Relaxed structures: HfZrNbN2

In HfZrNbN2, every Nb atom was replaced by Ti, V or Mo. Each began in the structure of HfZrNbN2, and the atoms and the lattice relaxed within its symmetry.

HfZrNbN2 (R3m), relaxed in LDA (VASP):
{"group": "R3m", "cell": {"a": 3.155, "c": 22.646}, "sites": [["Hf", "3a", 0, 0, 0.7802], ["N", "3a", 0, 0, 0.392], ["N", "3a", 0, 0, 0.6067], ["Nb", "3a", 0, 0, 0.2222], ["Zr", "3a", 0, 0, 0.9989]]}

HfZrNbN2 (R3m), relaxed in MS0 (VASP):
{"group": "R3m", "cell": {"a": 3.183, "c": 22.921}, "sites": [["Hf", "3a", 0, 0, 0.2195], ["N", "3a", 0, 0, 0.3928], ["N", "3a", 0, 0, 0.6083], ["Nb", "3a", 0, 0, 0.7784], ["Zr", "3a", 0, 0, 0.001]]}

HfZrNbN2 (R3m), relaxed in HSEsol (our DFT code):
{"group": "R3m", "cell": {"a": 3.16, "c": 22.784}, "sites": [["Hf", "3a", 0, 0, 0.7806], ["N", "3a", 0, 0, 0.391], ["N", "3a", 0, 0, 0.6076], ["Nb", "3a", 0, 0, 0.2221], ["Zr", "3a", 0, 0, 0.9988]]}

HfZrTiN2 (R3m), relaxed in PBEsol (our DFT code):
{"group": "R3m", "cell": {"a": 3.152, "c": 22.587}, "sites": [["Hf", "3a", 0, 0, 0.7812], ["N", "3a", 0, 0, 0.3921], ["N", "3a", 0, 0, 0.6046], ["Ti", "3a", 0, 0, 0.2237], ["Zr", "3a", 0, 0, 0.9984]]}

HfZrTiN2 (R3m), relaxed in LDA (VASP):
{"group": "R3m", "cell": {"a": 3.13, "c": 22.428}, "sites": [["Hf", "3a", 0, 0, 0.7812], ["N", "3a", 0, 0, 0.3926], ["N", "3a", 0, 0, 0.6042], ["Ti", "3a", 0, 0, 0.2236], ["Zr", "3a", 0, 0, 0.9984]]}

HfZrTiN2 (R3m), relaxed in MS0 (VASP):
{"group": "R3m", "cell": {"a": 3.166, "c": 22.73}, "sites": [["Hf", "3a", 0, 0, 0.7815], ["N", "3a", 0, 0, 0.3922], ["N", "3a", 0, 0, 0.6052], ["Ti", "3a", 0, 0, 0.2224], ["Zr", "3a", 0, 0, 0.9988]]}

HfZrTiN2 (R3m), relaxed in r2SCAN+SOC (our DFT code):
{"group": "R3m", "cell": {"a": 3.17, "c": 22.763}, "sites": [["Hf", "3a", 0, 0, 0.7817], ["N", "3a", 0, 0, 0.3916], ["N", "3a", 0, 0, 0.6055], ["Ti", "3a", 0, 0, 0.2229], ["Zr", "3a", 0, 0, 0.9983]]}

HfZrTiN2 (R3m), relaxed in HSE06 (our DFT code):
{"group": "R3m", "cell": {"a": 3.159, "c": 22.707}, "sites": [["Hf", "3a", 0, 0, 0.2181], ["N", "3a", 0, 0, 0.3944], ["N", "3a", 0, 0, 0.6089], ["Ti", "3a", 0, 0, 0.7769], ["Zr", "3a", 0, 0, 0.0017]]}

HfZrTiN2 (R3m), relaxed in HSEsol (our DFT code):
{"group": "R3m", "cell": {"a": 3.139, "c": 22.558}, "sites": [["Hf", "3a", 0, 0, 0.2182], ["N", "3a", 0, 0, 0.3947], ["N", "3a", 0, 0, 0.6087], ["Ti", "3a", 0, 0, 0.7768], ["Zr", "3a", 0, 0, 0.0016]]}

HfZrVN2 (R3m), relaxed in PBEsol (our DFT code):
{"group": "R3m", "cell": {"a": 3.117, "c": 22.075}, "sites": [["Hf", "3a", 0, 0, 0.7838], ["N", "3a", 0, 0, 0.3929], ["N", "3a", 0, 0, 0.6018], ["V", "3a", 0, 0, 0.2245], ["Zr", "3a", 0, 0, 0.997]]}

HfZrVN2 (R3m), relaxed in LDA (VASP):
{"group": "R3m", "cell": {"a": 3.097, "c": 21.91}, "sites": [["Hf", "3a", 0, 0, 0.7839], ["N", "3a", 0, 0, 0.3933], ["N", "3a", 0, 0, 0.6014], ["V", "3a", 0, 0, 0.2244], ["Zr", "3a", 0, 0, 0.997]]}

HfZrVN2 (R3m), relaxed in MS0 (VASP):
{"group": "R3m", "cell": {"a": 3.127, "c": 22.204}, "sites": [["Hf", "3a", 0, 0, 0.2161], ["N", "3a", 0, 0, 0.3979], ["N", "3a", 0, 0, 0.6067], ["V", "3a", 0, 0, 0.7766], ["Zr", "3a", 0, 0, 0.0028]]}

HfZrVN2 (R3m), relaxed in r2SCAN+SOC (our DFT code):
{"group": "R3m", "cell": {"a": 3.134, "c": 22.245}, "sites": [["Hf", "3a", 0, 0, 0.784], ["N", "3a", 0, 0, 0.3927], ["N", "3a", 0, 0, 0.6025], ["V", "3a", 0, 0, 0.2238], ["Zr", "3a", 0, 0, 0.9969]]}

HfZrVN2 (R3m), relaxed in HSE06 (our DFT code):
{"group": "R3m", "cell": {"a": 3.123, "c": 22.126}, "sites": [["Hf", "3a", 0, 0, 0.2157], ["N", "3a", 0, 0, 0.3975], ["N", "3a", 0, 0, 0.6077], ["V", "3a", 0, 0, 0.7758], ["Zr", "3a", 0, 0, 0.0033]]}

HfZrVN2 (R3m), relaxed in HSEsol (our DFT code):
{"group": "R3m", "cell": {"a": 3.102, "c": 21.991}, "sites": [["Hf", "3a", 0, 0, 0.7843], ["N", "3a", 0, 0, 0.3925], ["N", "3a", 0, 0, 0.6022], ["V", "3a", 0, 0, 0.2242], ["Zr", "3a", 0, 0, 0.9968]]}

HfZrMoN2 (R3m), relaxed in PBEsol (our DFT code):
{"group": "R3m", "cell": {"a": 3.149, "c": 22.336}, "sites": [["Hf", "3a", 0, 0, 0.2176], ["Mo", "3a", 0, 0, 0.7766], ["N", "3a", 0, 0, 0.3957], ["N", "3a", 0, 0, 0.6081], ["Zr", "3a", 0, 0, 0.002]]}

HfZrMoN2 (R3m), relaxed in LDA (VASP):
{"group": "R3m", "cell": {"a": 3.131, "c": 22.2}, "sites": [["Hf", "3a", 0, 0, 0.7823], ["Mo", "3a", 0, 0, 0.2231], ["N", "3a", 0, 0, 0.3924], ["N", "3a", 0, 0, 0.6041], ["Zr", "3a", 0, 0, 0.9982]]}

HfZrMoN2 (R3m), relaxed in MS0 (VASP):
{"group": "R3m", "cell": {"a": 3.161, "c": 22.43}, "sites": [["Hf", "3a", 0, 0, 0.7823], ["Mo", "3a", 0, 0, 0.2227], ["N", "3a", 0, 0, 0.3921], ["N", "3a", 0, 0, 0.6048], ["Zr", "3a", 0, 0, 0.998]]}

HfZrMoN2 (R3m), relaxed in r2SCAN+SOC (our DFT code):
{"group": "R3m", "cell": {"a": 3.169, "c": 22.48}, "sites": [["Hf", "3a", 0, 0, 0.7825], ["Mo", "3a", 0, 0, 0.2228], ["N", "3a", 0, 0, 0.3918], ["N", "3a", 0, 0, 0.6049], ["Zr", "3a", 0, 0, 0.998]]}

HfZrMoN2 (R3m), relaxed in HSE06 (our DFT code):
{"group": "R3m", "cell": {"a": 3.16, "c": 22.361}, "sites": [["Hf", "3a", 0, 0, 0.7824], ["Mo", "3a", 0, 0, 0.2237], ["N", "3a", 0, 0, 0.3915], ["N", "3a", 0, 0, 0.605], ["Zr", "3a", 0, 0, 0.9975]]}

HfZrMoN2 (R3m), relaxed in HSEsol (our DFT code):
{"group": "R3m", "cell": {"a": 3.14, "c": 22.241}, "sites": [["Hf", "3a", 0, 0, 0.7823], ["Mo", "3a", 0, 0, 0.2236], ["N", "3a", 0, 0, 0.3916], ["N", "3a", 0, 0, 0.6048], ["Zr", "3a", 0, 0, 0.9976]]}

HfZrVN2 (R3m), held on the lattice of HfZrNbN2, relaxed in r2SCAN (our DFT code):
{"group": "R3m", "cell": {"a": 3.191, "c": 23.002}, "sites": [["Hf", "3a", 0, 0, 0.2174], ["N", "3a", 0, 0, 0.3967], ["N", "3a", 0, 0, 0.6078], ["V", "3a", 0, 0, 0.775], ["Zr", "3a", 0, 0, 0.0031]]}

HfZrVN2 (R3m), held on the lattice of HfZrNbN2, relaxed in PBEsol (our DFT code):
{"group": "R3m", "cell": {"a": 3.174, "c": 22.793}, "sites": [["Hf", "3a", 0, 0, 0.7823], ["N", "3a", 0, 0, 0.3924], ["N", "3a", 0, 0, 0.6025], ["V", "3a", 0, 0, 0.2258], ["Zr", "3a", 0, 0, 0.997]]}

HfZrVN2 (R3m), held on the lattice of HfZrNbN2, relaxed in LDA (VASP):
{"group": "R3m", "cell": {"a": 3.155, "c": 22.646}, "sites": [["Hf", "3a", 0, 0, 0.2178], ["N", "3a", 0, 0, 0.3979], ["N", "3a", 0, 0, 0.6071], ["V", "3a", 0, 0, 0.7742], ["Zr", "3a", 0, 0, 0.003]]}

HfZrVN2 (R3m), held on the lattice of HfZrNbN2, relaxed in MS0 (VASP):
{"group": "R3m", "cell": {"a": 3.183, "c": 22.92}, "sites": [["Hf", "3a", 0, 0, 0.2174], ["N", "3a", 0, 0, 0.3972], ["N", "3a", 0, 0, 0.607], ["V", "3a", 0, 0, 0.7757], ["Zr", "3a", 0, 0, 0.0027]]}

HfZrVN2 (R3m), held on the lattice of HfZrNbN2, relaxed in r2SCAN+SOC (our DFT code):
{"group": "R3m", "cell": {"a": 3.189, "c": 23.006}, "sites": [["Hf", "3a", 0, 0, 0.7826], ["N", "3a", 0, 0, 0.3923], ["N", "3a", 0, 0, 0.6033], ["V", "3a", 0, 0, 0.2249], ["Zr", "3a", 0, 0, 0.9969]]}

HfZrVN2 (R3m), held on the lattice of HfZrNbN2, relaxed in HSE06 (our DFT code):
{"group": "R3m", "cell": {"a": 3.179, "c": 22.916}, "sites": [["Hf", "3a", 0, 0, 0.7829], ["N", "3a", 0, 0, 0.3918], ["N", "3a", 0, 0, 0.6033], ["V", "3a", 0, 0, 0.2253], ["Zr", "3a", 0, 0, 0.9967]]}

HfZrVN2 (R3m), held on the lattice of HfZrNbN2, relaxed in HSEsol (our DFT code):
{"group": "R3m", "cell": {"a": 3.16, "c": 22.785}, "sites": [["Hf", "3a", 0, 0, 0.7829], ["N", "3a", 0, 0, 0.392], ["N", "3a", 0, 0, 0.603], ["V", "3a", 0, 0, 0.2254], ["Zr", "3a", 0, 0, 0.9967]]}
